Relaxed structures: InAlP2

Biaxial strain was applied to InAlP2 in the (100) plane. Positive strain is tensile. Indices refer to the conventional cell of the ordered crystal (P-4m2). On the cubic axes of the simpler crystal in which Al and In aren't told apart, (100) is of the type {110}. The atoms and the rest of the lattice relaxed, so that the only stress is the imposed one.

InAlP2 (P-4m2), relaxed in PBE+D3(BJ) (SIESTA):
{"group": "P-4m2", "cell": {"a": 4.019, "c": 5.692}, "sites": [["Al", "1c", 0.5, 0.5, 0.5], ["In", "1a", 0, 0, 0], ["P", "2g", 0, 0.5, 0.2739]]}

InAlP2 (P-4m2), +0.8% biaxial strain in the (100) plane, relaxed in PBEsol (Quantum ESPRESSO):
{"group": "Pmm2", "cell": {"a": 3.986, "b": 4.04, "c": 5.711}, "sites": [["Al", "1d", 0.5, 0.5, 0.5009], ["In", "1a", 0, 0, 0.0012], ["P", "1b", 0, 0.5, 0.2707], ["P", "1c", 0.5, 0, 0.7271]]}

InAlP2 (P-4m2), +0.8% biaxial strain in the (100) plane, relaxed in PBE+D3(BJ) (SIESTA):
{"group": "Pmm2", "cell": {"a": 3.998, "b": 4.051, "c": 5.737}, "sites": [["Al", "1d", 0.5, 0.5, 0.501], ["In", "1a", 0, 0, 0.0012], ["P", "1b", 0, 0.5, 0.2726], ["P", "1c", 0.5, 0, 0.7252]]}

InAlP2 (P-4m2), +1.6% biaxial strain in the (100) plane, relaxed in PBEsol (Quantum ESPRESSO):
{"group": "Pmm2", "cell": {"a": 3.966, "b": 4.072, "c": 5.756}, "sites": [["Al", "1d", 0.5, 0.5, 0.5018], ["In", "1a", 0, 0, 0.0023], ["P", "1b", 0, 0.5, 0.2696], ["P", "1c", 0.5, 0, 0.7264]]}

InAlP2 (P-4m2), +1.6% biaxial strain in the (100) plane, relaxed in PBE+D3(BJ) (SIESTA):
{"group": "Pmm2", "cell": {"a": 3.978, "b": 4.084, "c": 5.783}, "sites": [["Al", "1d", 0.5, 0.5, 0.5019], ["In", "1a", 0, 0, 0.0023], ["P", "1b", 0, 0.5, 0.2714], ["P", "1c", 0.5, 0, 0.7244]]}

InAlP2 (P-4m2), +2.4% biaxial strain in the (100) plane, relaxed in PBEsol (Quantum ESPRESSO):
{"group": "Pmm2", "cell": {"a": 3.948, "b": 4.104, "c": 5.801}, "sites": [["Al", "1d", 0.5, 0.5, 0.5025], ["In", "1a", 0, 0, 0.0033], ["P", "1b", 0, 0.5, 0.2685], ["P", "1c", 0.5, 0, 0.7257]]}

InAlP2 (P-4m2), +2.4% biaxial strain in the (100) plane, relaxed in PBE+D3(BJ) (SIESTA):
{"group": "Pmm2", "cell": {"a": 3.959, "b": 4.116, "c": 5.828}, "sites": [["Al", "1d", 0.5, 0.5, 0.5027], ["In", "1a", 0, 0, 0.0033], ["P", "1b", 0, 0.5, 0.2703], ["P", "1c", 0.5, 0, 0.7237]]}

InAlP2 (P-4m2), +2.4% biaxial strain in the (100) plane, other dimensions held, relaxed in PBEsol (Quantum ESPRESSO):
{"group": "Pmm2", "cell": {"a": 4.008, "b": 4.104, "c": 5.801}, "sites": [["Al", "1d", 0.5, 0.5, 0.5014], ["In", "1a", 0, 0, 0.0019], ["P", "1b", 0, 0.5, 0.2697], ["P", "1c", 0.5, 0, 0.7269]]}

InAlP2 (P-4m2), +2.4% biaxial strain in the (100) plane, other dimensions held, relaxed in PBE+D3(BJ) (SIESTA):
{"group": "Pmm2", "cell": {"a": 4.019, "b": 4.116, "c": 5.828}, "sites": [["Al", "1d", 0.5, 0.5, 0.5015], ["In", "1a", 0, 0, 0.002], ["P", "1b", 0, 0.5, 0.2716], ["P", "1c", 0.5, 0, 0.7249]]}
